Relaxed structures: Lu2Cu2SrPbS6

A uniaxial stress strained Lu2Cu2SrPbS6 along [100]. Positive strain is tensile. Indices refer to the conventional cell of the ordered crystal (Amm2). The atoms and the rest of the lattice relaxed, so that the only stress is the imposed one.

Lu2Cu2SrPbS6 (Amm2), -1.5% uniaxial strain along [100], relaxed in HSE06:
{"group": "Amm2", "cell": {"a": 9.904, "b": 3.903, "c": 13.045}, "sites": [["Cu", "2a", 0, 0, 0.471], ["Cu", "2b", 0.5, 0, 0.5266], ["Lu", "4c", 0.2498, 0, 0.0008], ["Pb", "2a", 0, 0, 0.7509], ["S", "2a", 0, 0, 0.0772], ["S", "2b", 0.5, 0, 0.9231], ["S", "4c", 0.1874, 0, 0.3646], ["S", "4c", 0.3137, 0, 0.6347], ["Sr", "2b", 0.5, 0, 0.2511]]}

Lu2Cu2SrPbS6 (Amm2), -1.5% uniaxial strain along [100], relaxed in PBEsol:
{"group": "Amm2", "cell": {"a": 9.74, "b": 3.837, "c": 12.873}, "sites": [["Cu", "2a", 0, 0, 0.4695], ["Cu", "2b", 0.5, 0, 0.5275], ["Lu", "4c", 0.2498, 0, 0.0009], ["Pb", "2a", 0, 0, 0.7515], ["S", "2a", 0, 0, 0.0757], ["S", "2b", 0.5, 0, 0.9241], ["S", "4c", 0.1883, 0, 0.3627], ["S", "4c", 0.3135, 0, 0.6363], ["Sr", "2b", 0.5, 0, 0.2518]]}

Lu2Cu2SrPbS6 (Amm2), -1.5% uniaxial strain along [100], relaxed in r2SCAN:
{"group": "Amm2", "cell": {"a": 9.871, "b": 3.885, "c": 13.038}, "sites": [["Cu", "2a", 0, 0, 0.4695], ["Cu", "2b", 0.5, 0, 0.5276], ["Lu", "4c", 0.2499, 0, 0.0009], ["Pb", "2a", 0, 0, 0.7505], ["S", "2a", 0, 0, 0.075], ["S", "2b", 0.5, 0, 0.9249], ["S", "4c", 0.1875, 0, 0.3646], ["S", "4c", 0.3142, 0, 0.6347], ["Sr", "2b", 0.5, 0, 0.2521]]}

Lu2Cu2SrPbS6 (Amm2), -0.75% uniaxial strain along [100], relaxed in HSE06:
{"group": "Amm2", "cell": {"a": 9.979, "b": 3.9, "c": 13.013}, "sites": [["Cu", "2a", 0, 0, 0.4705], ["Cu", "2b", 0.5, 0, 0.5269], ["Lu", "4c", 0.2499, 0, 0.0008], ["Pb", "2a", 0, 0, 0.7513], ["S", "2a", 0, 0, 0.0769], ["S", "2b", 0.5, 0, 0.9233], ["S", "4c", 0.187, 0, 0.3646], ["S", "4c", 0.3143, 0, 0.6347], ["Sr", "2b", 0.5, 0, 0.2508]]}

Lu2Cu2SrPbS6 (Amm2), -0.75% uniaxial strain along [100], relaxed in PBEsol:
{"group": "Amm2", "cell": {"a": 9.814, "b": 3.833, "c": 12.838}, "sites": [["Cu", "2a", 0, 0, 0.4688], ["Cu", "2b", 0.5, 0, 0.5279], ["Lu", "4c", 0.2499, 0, 0.0009], ["Pb", "2a", 0, 0, 0.7519], ["S", "2a", 0, 0, 0.0752], ["S", "2b", 0.5, 0, 0.9245], ["S", "4c", 0.188, 0, 0.3627], ["S", "4c", 0.314, 0, 0.6364], ["Sr", "2b", 0.5, 0, 0.2517]]}

Lu2Cu2SrPbS6 (Amm2), -0.75% uniaxial strain along [100], relaxed in r2SCAN:
{"group": "Amm2", "cell": {"a": 9.946, "b": 3.882, "c": 13.005}, "sites": [["Cu", "2a", 0, 0, 0.4689], ["Cu", "2b", 0.5, 0, 0.5279], ["Lu", "4c", 0.25, 0, 0.001], ["Pb", "2a", 0, 0, 0.7509], ["S", "2a", 0, 0, 0.0746], ["S", "2b", 0.5, 0, 0.9252], ["S", "4c", 0.1872, 0, 0.3646], ["S", "4c", 0.3148, 0, 0.6347], ["Sr", "2b", 0.5, 0, 0.2519]]}

Lu2Cu2SrPbS6 (Amm2), +0.75% uniaxial strain along [100], relaxed in HSE06:
{"group": "Amm2", "cell": {"a": 10.13, "b": 3.894, "c": 12.952}, "sites": [["Cu", "2a", 0, 0, 0.4698], ["Cu", "2b", 0.5, 0, 0.5272], ["Lu", "4c", 0.2499, 0, 0.0009], ["Pb", "2a", 0, 0, 0.752], ["S", "2a", 0, 0, 0.0766], ["S", "2b", 0.5, 0, 0.9236], ["S", "4c", 0.1861, 0, 0.3648], ["S", "4c", 0.3156, 0, 0.6347], ["Sr", "2b", 0.5, 0, 0.2502]]}

Lu2Cu2SrPbS6 (Amm2), +0.75% uniaxial strain along [100], relaxed in PBEsol:
{"group": "Amm2", "cell": {"a": 9.962, "b": 3.828, "c": 12.771}, "sites": [["Cu", "2a", 0, 0, 0.4677], ["Cu", "2b", 0.5, 0, 0.5284], ["Lu", "4c", 0.2499, 0, 0.0011], ["Pb", "2a", 0, 0, 0.7527], ["S", "2a", 0, 0, 0.0744], ["S", "2b", 0.5, 0, 0.9251], ["S", "4c", 0.1873, 0, 0.3626], ["S", "4c", 0.3153, 0, 0.6365], ["Sr", "2b", 0.5, 0, 0.2513]]}

Lu2Cu2SrPbS6 (Amm2), +0.75% uniaxial strain along [100], relaxed in r2SCAN:
{"group": "Amm2", "cell": {"a": 10.096, "b": 3.876, "c": 12.94}, "sites": [["Cu", "2a", 0, 0, 0.4679], ["Cu", "2b", 0.5, 0, 0.5283], ["Lu", "4c", 0.25, 0, 0.0011], ["Pb", "2a", 0, 0, 0.7515], ["S", "2a", 0, 0, 0.0741], ["S", "2b", 0.5, 0, 0.9256], ["S", "4c", 0.1864, 0, 0.3648], ["S", "4c", 0.316, 0, 0.6347], ["Sr", "2b", 0.5, 0, 0.2514]]}

Lu2Cu2SrPbS6 (Amm2), +1.5% uniaxial strain along [100], relaxed in HSE06:
{"group": "Amm2", "cell": {"a": 10.206, "b": 3.891, "c": 12.922}, "sites": [["Cu", "2a", 0, 0, 0.4695], ["Cu", "2b", 0.5, 0, 0.5272], ["Lu", "4c", 0.2499, 0, 0.001], ["Pb", "2a", 0, 0, 0.7524], ["S", "2a", 0, 0, 0.0766], ["S", "2b", 0.5, 0, 0.9236], ["S", "4c", 0.1856, 0, 0.3649], ["S", "4c", 0.3163, 0, 0.6346], ["Sr", "2b", 0.5, 0, 0.2498]]}

Lu2Cu2SrPbS6 (Amm2), +1.5% uniaxial strain along [100], relaxed in PBEsol:
{"group": "Amm2", "cell": {"a": 10.037, "b": 3.826, "c": 12.738}, "sites": [["Cu", "2a", 0, 0, 0.4672], ["Cu", "2b", 0.5, 0, 0.5286], ["Lu", "4c", 0.2499, 0, 0.0011], ["Pb", "2a", 0, 0, 0.7531], ["S", "2a", 0, 0, 0.0741], ["S", "2b", 0.5, 0, 0.9253], ["S", "4c", 0.1869, 0, 0.3627], ["S", "4c", 0.3159, 0, 0.6365], ["Sr", "2b", 0.5, 0, 0.251]]}

Lu2Cu2SrPbS6 (Amm2), +1.5% uniaxial strain along [100], relaxed in r2SCAN:
{"group": "Amm2", "cell": {"a": 10.171, "b": 3.874, "c": 12.908}, "sites": [["Cu", "2a", 0, 0, 0.4675], ["Cu", "2b", 0.5, 0, 0.5284], ["Lu", "4c", 0.25, 0, 0.0011], ["Pb", "2a", 0, 0, 0.7519], ["S", "2a", 0, 0, 0.074], ["S", "2b", 0.5, 0, 0.9258], ["S", "4c", 0.186, 0, 0.3648], ["S", "4c", 0.3167, 0, 0.6347], ["Sr", "2b", 0.5, 0, 0.2511]]}

Lu2Cu2SrPbS6 (Amm2), +1.5% uniaxial strain along [100], other dimensions held, relaxed in HSE06:
{"group": "Amm2", "cell": {"a": 10.206, "b": 3.897, "c": 12.983}, "sites": [["Cu", "2a", 0, 0, 0.4701], ["Cu", "2b", 0.5, 0, 0.5267], ["Lu", "4c", 0.2499, 0, 0.001], ["Pb", "2a", 0, 0, 0.7526], ["S", "2a", 0, 0, 0.0767], ["S", "2b", 0.5, 0, 0.9234], ["S", "4c", 0.1853, 0, 0.3654], ["S", "4c", 0.3165, 0, 0.634], ["Sr", "2b", 0.5, 0, 0.2497]]}

Lu2Cu2SrPbS6 (Amm2), +1.5% uniaxial strain along [100], other dimensions held, relaxed in PBEsol:
{"group": "Amm2", "cell": {"a": 10.037, "b": 3.831, "c": 12.804}, "sites": [["Cu", "2a", 0, 0, 0.4677], ["Cu", "2b", 0.5, 0, 0.5282], ["Lu", "4c", 0.2499, 0, 0.0011], ["Pb", "2a", 0, 0, 0.7532], ["S", "2a", 0, 0, 0.0743], ["S", "2b", 0.5, 0, 0.9251], ["S", "4c", 0.1865, 0, 0.3632], ["S", "4c", 0.3162, 0, 0.6359], ["Sr", "2b", 0.5, 0, 0.2509]]}

Lu2Cu2SrPbS6 (Amm2), +1.5% uniaxial strain along [100], other dimensions held, relaxed in r2SCAN:
{"group": "Amm2", "cell": {"a": 10.171, "b": 3.879, "c": 12.973}, "sites": [["Cu", "2a", 0, 0, 0.4681], ["Cu", "2b", 0.5, 0, 0.5279], ["Lu", "4c", 0.25, 0, 0.0012], ["Pb", "2a", 0, 0, 0.7521], ["S", "2a", 0, 0, 0.0741], ["S", "2b", 0.5, 0, 0.9255], ["S", "4c", 0.1856, 0, 0.3654], ["S", "4c", 0.3169, 0, 0.6341], ["Sr", "2b", 0.5, 0, 0.251]]}
